Relaxed structures: ThTe2I2

One point defect at a time was put into ThTe2I2: Te vacancy (site 2 of 2); Th vacancy. The perfect cell has 30 atoms. Its lattice was held, and the atoms relaxed.

A neutral Te vacancy (site 2 of 2) in ThTe2I2 (C2/m), 30-atom cell, relaxed in r2SCAN+D3(BJ):
29
Lattice="1.2421 -7.2147 7.2687 1.2421 7.2147 7.2687 -10.2859 0 7.4937" pbc="T T T"
Te 0.122 0 2.452
Te -2.691 0 4.821
I -0.122 -3.002 5.406
I -0.122 3.002 5.406
Te -4.866 0 6.486
Th -2.543 -2.039 7.312
Th -2.543 2.039 7.312
Te -0.206 0 8.099
Te -7.953 0 8.332
I -1.147 -4.204 9.137
I -1.147 4.204 9.137
I -4.963 -2.924 9.266
I -4.963 2.924 9.266
Te -2.35 0 9.784
I -2.754 -2.977 12.774
I -2.754 2.977 12.774
I -6.564 -4.267 12.86
I -6.564 4.267 12.86
Te -6.392 0 12.958
Te 0.193 0 13.671
Th -9.013 -5.168 14.731
Th -5.141 -2.118 14.708
Th -5.141 2.118 14.708
Th -9.013 5.168 14.731
Te -2.877 0 15.476
I -7.625 -2.939 16.517
I -7.625 2.939 16.517
Te -5.08 0 17.109
Te -7.902 0 19.521

A neutral Te vacancy (site 2 of 2) in ThTe2I2 (C2/m), 30-atom cell, relaxed in rVV10:
29
Lattice="1.218 -7.2916 7.1801 1.218 7.2916 7.1801 -10.2904 0 7.4372" pbc="T T T"
Te 0.113 0 2.486
Te -2.688 0 4.71
I -0.108 -3.006 5.312
I -0.108 3.006 5.312
Te -4.924 0 6.409
Th -2.561 -2.051 7.238
Th -2.561 2.051 7.238
Te -0.183 0 8.038
Te -7.914 0 8.267
I -1.199 -4.27 9.068
I -1.199 4.27 9.068
I -5.018 -2.928 9.207
I -5.018 2.928 9.207
Te -2.376 0 9.754
I -2.761 -2.988 12.6
I -2.761 2.988 12.6
I -6.569 -4.322 12.686
I -6.569 4.322 12.686
Te -6.463 0 12.767
Te 0.107 0 13.493
Th -5.176 -2.129 14.549
Th -5.176 2.129 14.549
Th -9.04 -5.229 14.583
Th -9.04 5.229 14.583
Te -2.871 0 15.315
I -7.688 -2.945 16.373
I -7.688 2.945 16.373
Te -5.131 0 16.988
Te -7.938 0 19.247

A neutral Th vacancy in ThTe2I2 (C2/m), 30-atom cell, relaxed in r2SCAN+D3(BJ):
29
Lattice="1.2421 -7.2147 7.2687 1.2421 7.2147 7.2687 -10.2859 0 7.4937" pbc="T T T"
Te 0.042 -0.022 2.479
Te -2.739 -0.049 4.903
I -0.086 -2.921 5.517
I -0.16 2.831 5.513
Te -4.933 -0.069 6.54
Th 1.168 -5.2 7.288
Th -2.679 -2.207 7.291
Th -2.601 1.943 7.419
Te -0.36 -0.122 8.331
Te -8.038 -0.004 8.358
I -1.333 4.231 9.14
I -1.189 -4.235 9.221
I -5.085 2.92 9.275
I -4.988 -2.943 9.367
Te -2.568 -0.086 9.916
Te -5.392 -0.373 12.155
I -6.628 -4.404 12.826
I -2.745 -3.138 12.795
I -2.792 2.935 12.878
I -6.719 4.344 12.884
Te 0.079 -0.007 13.763
Te -6.832 0.58 14.206
Th -5.196 -2.279 14.582
Th -9.044 5.102 14.726
Te -2.962 -0.315 15.768
Te -4.956 1.42 16.209
I -7.615 -2.891 16.499
I -7.883 3.052 16.731
Te -8.057 0.012 19.573

A neutral Th vacancy in ThTe2I2 (C2/m), 30-atom cell, relaxed in rVV10:
29
Lattice="1.218 -7.2916 7.1801 1.218 7.2916 7.1801 -10.2904 0 7.4372" pbc="T T T"
Te 0.004 -0.031 2.496
Te -2.745 -0.047 4.805
I -0.092 -2.927 5.421
I -0.136 2.841 5.404
Te -4.985 -0.052 6.497
Th 1.134 -5.248 7.191
Th -2.709 -2.21 7.242
Th -2.604 1.966 7.357
Te -0.31 -0.122 8.244
Te -8.017 0.007 8.295
I -1.36 4.293 9.09
I -1.244 -4.3 9.16
I -5.129 2.927 9.222
I -5.054 -2.9 9.311
Te -2.533 -0.038 9.914
Te -5.521 -0.446 11.876
I -2.748 -3.156 12.629
I -6.627 -4.479 12.671
I -2.849 2.957 12.744
I -6.696 4.433 12.71
Te -0.022 -0.002 13.573
Te -6.916 0.584 14.015
Th -5.23 -2.273 14.424
Th -9.064 5.155 14.565
Te -2.919 -0.393 15.667
Te -4.979 1.381 16.047
I -7.668 -2.916 16.368
I -7.917 3.069 16.577
Te -8.107 0.01 19.289
